Relaxed structures: In7Te

A uniaxial stress strained In7Te along [111]. Positive strain is tensile. The atoms and the rest of the lattice relaxed, so that the only stress is the imposed one.

In7Te (Fm-3m), -1.6% uniaxial strain along [111], relaxed in r2SCAN (doubtful: the k-mesh, or the interpolation on it, may be too coarse):
{"group": "R-3m", "cell": {"a": 6.831, "c": 16.391}, "sites": [["In", "3a", 0, 0, 0], ["In", "9d", 0, 0.5, 0.5], ["In", "9e", 0, 0.5, 0], ["Te", "3b", 0, 0, 0.5]]}

In7Te (Fm-3m), -1.6% uniaxial strain along [111], relaxed in PBEsol (doubtful: the k-mesh, or the interpolation on it, may be too coarse):
{"group": "R-3m", "cell": {"a": 6.735, "c": 16.163}, "sites": [["In", "3a", 0, 0, 0], ["In", "9d", 0, 0.5, 0.5], ["In", "9e", 0, 0.5, 0], ["Te", "3b", 0, 0, 0.5]]}

In7Te (Fm-3m), -1.6% uniaxial strain along [111], relaxed in HSE06:
{"group": "R-3m", "cell": {"a": 6.871, "c": 16.464}, "sites": [["In", "3a", 0, 0, 0], ["In", "9d", 0, 0.5, 0.5], ["In", "9e", 0, 0.5, 0], ["Te", "3b", 0, 0, 0.5]]}

In7Te (Fm-3m), -0.8% uniaxial strain along [111], relaxed in r2SCAN (doubtful: the k-mesh, or the interpolation on it, may be too coarse):
{"group": "R-3m", "cell": {"a": 6.815, "c": 16.524}, "sites": [["In", "3a", 0, 0, 0], ["In", "9d", 0, 0.5, 0.5], ["In", "9e", 0, 0.5, 0], ["Te", "3b", 0, 0, 0.5]]}

In7Te (Fm-3m), -0.8% uniaxial strain along [111], relaxed in PBEsol (doubtful: the k-mesh, or the interpolation on it, may be too coarse):
{"group": "R-3m", "cell": {"a": 6.72, "c": 16.294}, "sites": [["In", "3a", 0, 0, 0], ["In", "9d", 0, 0.5, 0.5], ["In", "9e", 0, 0.5, 0], ["Te", "3b", 0, 0, 0.5]]}

In7Te (Fm-3m), -0.8% uniaxial strain along [111], relaxed in HSE06:
{"group": "R-3m", "cell": {"a": 6.853, "c": 16.598}, "sites": [["In", "3a", 0, 0, 0], ["In", "9d", 0, 0.5, 0.5], ["In", "9e", 0, 0.5, 0], ["Te", "3b", 0, 0, 0.5]]}

In7Te (Fm-3m), +0.8% uniaxial strain along [111], relaxed in r2SCAN (doubtful: the k-mesh, or the interpolation on it, may be too coarse):
{"group": "R-3m", "cell": {"a": 6.787, "c": 16.791}, "sites": [["In", "3a", 0, 0, 0], ["In", "9d", 0, 0.5, 0.5], ["In", "9e", 0, 0.5, 0], ["Te", "3b", 0, 0, 0.5]]}

In7Te (Fm-3m), +0.8% uniaxial strain along [111], relaxed in PBEsol (doubtful: the k-mesh, or the interpolation on it, may be too coarse):
{"group": "R-3m", "cell": {"a": 6.693, "c": 16.557}, "sites": [["In", "3a", 0, 0, 0], ["In", "9d", 0, 0.5, 0.5], ["In", "9e", 0, 0.5, 0], ["Te", "3b", 0, 0, 0.5]]}

In7Te (Fm-3m), +0.8% uniaxial strain along [111], relaxed in HSE06:
{"group": "R-3m", "cell": {"a": 6.806, "c": 16.866}, "sites": [["In", "3a", 0, 0, 0], ["In", "9d", 0, 0.5, 0.5], ["In", "9e", 0, 0.5, 0], ["Te", "3b", 0, 0, 0.5]]}

In7Te (Fm-3m), +1.6% uniaxial strain along [111], relaxed in r2SCAN (doubtful: the k-mesh, or the interpolation on it, may be too coarse):
{"group": "R-3m", "cell": {"a": 6.775, "c": 16.924}, "sites": [["In", "3a", 0, 0, 0], ["In", "9d", 0, 0.5, 0.5], ["In", "9e", 0, 0.5, 0], ["Te", "3b", 0, 0, 0.5]]}

In7Te (Fm-3m), +1.6% uniaxial strain along [111], relaxed in PBEsol (doubtful: the k-mesh, or the interpolation on it, may be too coarse):
{"group": "R-3m", "cell": {"a": 6.682, "c": 16.688}, "sites": [["In", "3a", 0, 0, 0], ["In", "9d", 0, 0.5, 0.5], ["In", "9e", 0, 0.5, 0], ["Te", "3b", 0, 0, 0.5]]}

In7Te (Fm-3m), +1.6% uniaxial strain along [111], relaxed in HSE06:
{"group": "R-3m", "cell": {"a": 6.787, "c": 17.0}, "sites": [["In", "3a", 0, 0, 0], ["In", "9d", 0, 0.5, 0.5], ["In", "9e", 0, 0.5, 0], ["Te", "3b", 0, 0, 0.5]]}

In7Te (Fm-3m), +1.6% uniaxial strain along [111], other dimensions held, relaxed in r2SCAN:
{"group": "R-3m", "cell": {"a": 6.8, "c": 16.924}, "sites": [["In", "3a", 0, 0, 0], ["In", "9d", 0, 0.5, 0.5], ["In", "9e", 0, 0.5, 0], ["Te", "3b", 0, 0, 0.5]]}

In7Te (Fm-3m), +1.6% uniaxial strain along [111], other dimensions held, relaxed in PBEsol:
{"group": "R-3m", "cell": {"a": 6.706, "c": 16.688}, "sites": [["In", "3a", 0, 0, 0], ["In", "9d", 0, 0.5, 0.5], ["In", "9e", 0, 0.5, 0], ["Te", "3b", 0, 0, 0.5]]}

In7Te (Fm-3m), +1.6% uniaxial strain along [111], other dimensions held, relaxed in HSE06:
{"group": "R-3m", "cell": {"a": 6.831, "c": 17.0}, "sites": [["In", "3a", 0, 0, 0], ["In", "9d", 0, 0.5, 0.5], ["In", "9e", 0, 0.5, 0], ["Te", "3b", 0, 0, 0.5]]}
